Relaxed structures: RuRhCo3

In RuRhCo3, a fraction x of the Co atoms was replaced by Ni. Every composition used one cell of 5 atoms with 3 of these sites, and the atoms and the lattice relaxed.

RuRhCo3 (Cm), spin-polarized, relaxed in PBEsol (VASP):
{"group": "Cm", "cell": {"a": 7.952, "b": 3.569, "c": 5.643, "beta": 134.12}, "sites": [["Co", "2a", 0.0044, 0, 0.0086], ["Co", "2a", 0.199, 0, 0.5926], ["Co", "2a", 0.2948, 0.5, 0.3999], ["Rh", "2a", 0.0969, 0.5, 0.7972], ["Ru", "2a", 0.4048, 0, 0.2017]]}

RuRhCo2Ni (Cm), spin-polarized, relaxed in PBEsol (VASP):
{"group": "Cm", "cell": {"a": 7.968, "b": 3.566, "c": 5.674, "beta": 134.14}, "sites": [["Co", "2a", 0.1983, 0, 0.5954], ["Co", "2a", 0.2947, 0.5, 0.396], ["Ni", "2a", 0.0043, 0, 0.007], ["Rh", "2a", 0.0957, 0.5, 0.7956], ["Ru", "2a", 0.407, 0, 0.2061]]}

RuRhCoNi2 (Cm), spin-polarized, relaxed in PBEsol (VASP):
{"group": "Cm", "cell": {"a": 7.957, "b": 3.564, "c": 5.67, "beta": 133.9}, "sites": [["Co", "2a", 0.2935, 0.5, 0.3936], ["Ni", "2a", 0.0036, 0, 0.0056], ["Ni", "2a", 0.2, 0, 0.596], ["Rh", "2a", 0.0986, 0.5, 0.7985], ["Ru", "2a", 0.4044, 0, 0.2064]]}

RuRhNi3 (Cm), relaxed in PBEsol (VASP):
{"group": "Cm", "cell": {"a": 7.973, "b": 3.572, "c": 5.664, "beta": 133.93}, "sites": [["Ni", "2a", 0.0041, 0, 0.0074], ["Ni", "2a", 0.1995, 0, 0.5945], ["Ni", "2a", 0.295, 0.5, 0.3984], ["Rh", "2a", 0.0999, 0.5, 0.7979], ["Ru", "2a", 0.4015, 0, 0.2018]]}
